Relaxed structures: MgNi4Ga3

In MgNi4Ga3 at 8 GPa, every Ni atom was replaced by Fe, Rh, Ir or Pt. Each began in the structure of MgNi4Ga3, and the atoms and the lattice relaxed at 8 GPa within its symmetry.

MgNi4Ga3 (R-3m), at 8 GPa, relaxed in PBEsol (VASP):
{"group": "R-3m", "cell": {"a": 4.038, "c": 19.759}, "sites": [["Ga", "3b", 0, 0, 0.5], ["Ga", "6c", 0, 0, 0.2538], ["Mg", "3a", 0, 0, 0], ["Ni", "6c", 0, 0, 0.129], ["Ni", "6c", 0, 0, 0.3802]]}

MgFe4Ga3 (R-3m), at 8 GPa, spin-polarized, relaxed in PBEsol (VASP):
{"group": "R-3m", "cell": {"a": 4.03, "c": 19.778}, "sites": [["Fe", "6c", 0, 0, 0.1299], ["Fe", "6c", 0, 0, 0.3801], ["Ga", "3b", 0, 0, 0.5], ["Ga", "6c", 0, 0, 0.2556], ["Mg", "3a", 0, 0, 0]]}

MgRh4Ga3 (R-3m), at 8 GPa, relaxed in PBEsol (VASP):
{"group": "R-3m", "cell": {"a": 4.199, "c": 20.536}, "sites": [["Ga", "3b", 0, 0, 0.5], ["Ga", "6c", 0, 0, 0.2531], ["Mg", "3a", 0, 0, 0], ["Rh", "6c", 0, 0, 0.128], ["Rh", "6c", 0, 0, 0.3781]]}

MgIr4Ga3 (R-3m), at 8 GPa, relaxed in PBEsol (VASP):
{"group": "R-3m", "cell": {"a": 4.236, "c": 20.696}, "sites": [["Ga", "3b", 0, 0, 0.5], ["Ga", "6c", 0, 0, 0.2535], ["Ir", "6c", 0, 0, 0.1279], ["Ir", "6c", 0, 0, 0.378], ["Mg", "3a", 0, 0, 0]]}

MgPt4Ga3 (R-3m), at 8 GPa, relaxed in PBEsol (VASP):
{"group": "R-3m", "cell": {"a": 4.311, "c": 21.337}, "sites": [["Ga", "3b", 0, 0, 0.5], ["Ga", "6c", 0, 0, 0.2581], ["Mg", "3a", 0, 0, 0], ["Pt", "6c", 0, 0, 0.1302], ["Pt", "6c", 0, 0, 0.3848]]}
